Ni7Pd (Fm-3m)

This crystal was modelled from Ni (Fm-3m) by replacing 12.5% of the Ni by Pt in an ordered pattern, then replacing Pt by Pd.

Method
PBE: plane-wave DFT (Quantum ESPRESSO), gave the structure
MACE-MPA-0: machine-learned potential, relaxed for itself
LAK: meta-GGA DFT (VASP), at the PBE geometry
PBEsol: plane-wave DFT (VASP), relaxed for itself

Computing times, on virtual CPUs of a shared server
Method | k-points | One run
PBE (Quantum ESPRESSO) | 9×9×9 | 2.4 min on 8 CPUs
PBEsol (VASP) | 9×9×9 | not given
LAK (VASP) | 9×9×9 | not given
MACE-MPA-0 | n/a | under 1 s on 1 CPU
One run is the wall time to compute the 8-atom cell from scratch, at fixed geometry with those k-points, plus any analysis of its bands, orbitals and charges, which differs between methods.

The density of states is a broadened average over interpolated bands, and can be 20% or more from the value at the Fermi level itself. The spins were started parallel, and another order may lie lower.

Structure
The crystal is cubic (Fm-3m). Its primitive cell in POSCAR format:
Ni7Pd
1.0
0 3.5856 3.5856
3.5856 0 3.5856
3.5856 3.5856 0
Pd Ni
1 7
Direct
0 0 0
0 0 0.5
0 0.5 0
0 0.5 0.5
0.5 0 0
0.5 0 0.5
0.5 0.5 0
0.5 0.5 0.5

Properties
Property | Method and value
Formation energy (eV/atom) | PBE gives 0.031, MACE-MPA-0 gives 0.035, PBEsol gives 0.033
Spin moment per atom (μB) | PBE gives 0.62, LAK gives 0.76, PBEsol gives 0.60
Volume per atom (Å³) | PBE gives 11.52, MACE-MPA-0 gives 11.56, PBEsol gives 10.99
Bulk modulus (GPa) | MACE-MPA-0 gives 207
Density of states at E_F (states/eV per atom) | PBE gives 1.67, LAK gives 0.92, PBEsol gives 1.62

It has no band gap in PBE, and the states at the Fermi level are mainly Ni d.

Stability
At 0 K, MACE-MPA-0 finds no imaginary vibration in a supercell of 64 atoms. In PBE it is unstable against its elements.